Monoclinic Hf3Ti5N8 from first principles

The starting structure is that of TiN (Fm-3m), with 3/8 of the Ti replaced by Hf in one ordered arrangement.

We optimised the atoms and lattice with plane-wave r2SCAN in VASP, keeping the symmetry. For comparison we relaxed it with PBEsol (VASP) and the machine-learned potential PET-OMat-S.

Computing times, on virtual CPUs of a shared server
Method | k-points | One run
r2SCAN (VASP) | 6×11×3 | not given
r2SCAN (GPAW) | 6×11×3 | 29 min on 8 CPUs
PBEsol (VASP) | 6×11×3 | not given
r2SCAN+rVV10 (VASP) | 6×11×3 | not given
PET-OMat-S | n/a | under 1 s on 1 CPU
One run is the wall time to compute the 16-atom cell from scratch, at fixed geometry with those k-points, plus any analysis of its bands, orbitals and charges, which differs between methods.

The density of states is a broadened average over interpolated bands, and can be 20% or more from the value at the Fermi level itself.

The crystal is monoclinic, P2/m (No. 10), with a = 5.351 Å, b = 3.088 Å, c = 10.163 Å, β = 99.9°. Its sites are N 2m (0.123, 0, 0.8695), 2m (0.622, 0, 0.3760), 2n (0.375, 1/2, 0.1296), 2n (0.128, 1/2, 0.3735); Ti 2m (0.258, 0, 0.2553), 2n (0.743, 1/2, 0.2516), 1h (1/2, 1/2, 1/2); Hf 1d (1/2, 0, 0), 1c (0, 0, 1/2), 1b (0, 1/2, 0).

Method | Formation energy (eV/atom) | Volume per atom (Å³) | Bulk modulus (GPa) | Density of states within 0.4 eV of E_F (states/eV per atom)
r2SCAN | −1.964 | 10.34 | n/a | 0.39
PBEsol | −1.940 | 10.12 | n/a | 0.38
PET-OMat-S | −1.776 | 10.46 | 253 | n/a

It has no band gap in r2SCAN, and the states at the Fermi level are mainly Ti d.

At 0 K, PET-OMat-S finds no imaginary vibration in a supercell of 64 atoms.